Trigonal Rb2ZrWCl6 from first principles

Rb2ZrWCl6 was built from Cs2TiWI6 (P-3m1; itself made from CsVBr3 by substitution) by replacing I by Cl, then replacing Ti by Zr, then replacing Cs by Rb.

How was it computed?
Quantum ESPRESSO relaxed the cell in PBE, with SPMS 1.0 norm-conserving PBE pseudopotentials, cutoffs of 50 Ry for the orbitals and 200 Ry for the density, and Gaussian smearing of 0.02 eV. That geometry also served for the hybrid HSE06@PBE (GPAW). A copy was also relaxed with the machine-learned potential MACE-MPA-0.

Computing times, on virtual CPUs of a shared server
Method | k-points | One run
PBE (Quantum ESPRESSO) | 4×4×5 | 2.5 min on 2 CPUs
r2SCAN (VASP) | 4×4×5 | not given
HSE06@PBE (GPAW) | 2×2×3 | not given
MACE-MPA-0 | n/a | under 1 s on 1 CPU
One run is the wall time to compute the 10-atom cell from scratch, at fixed geometry with those k-points, plus any analysis of its bands, orbitals and charges, which differs between methods.

A machine-learned potential finds that this structure, once disturbed, distorts and gains at least 12 meV per atom. Spin-orbit coupling is left out of the properties listed below, though the crystal holds W.

Where are the atoms?
The crystal is trigonal (P-3m1). Its primitive cell in POSCAR format:
Rb2ZrWCl6
1.0
7.7247 0 0
-3.8624 6.6898 0
0 0 5.3176
Zr Cl Rb W
1 6 2 1
Direct
0 0 0
0.167 0.833 0.2652
0.833 0.666 0.7348
0.167 0.334 0.2652
0.833 0.167 0.7348
0.334 0.167 0.7348
0.666 0.833 0.2652
0.6667 0.3333 0.2447
0.3333 0.6667 0.7553
0 0 0.5

What does the calculation predict?
Property | Method and value
Band gap (eV) | PBE gives 0.40, HSE06@PBE gives 0.86
Formation energy (eV/atom) | PBE gives −1.340, MACE-MPA-0 gives −1.341
Volume per atom (Å³) | PBE gives 27.48, MACE-MPA-0 gives 26.30
Bulk modulus (GPa) | MACE-MPA-0 gives 27

In PBE the gap is indirect; the valence edge is mainly W d; the conduction edge is mainly Zr d.

What is known of its stability?
At 0 K, PBEsol in the program VASP finds it unstable, with imaginary vibration at the zone centre (down to 116i cm⁻¹).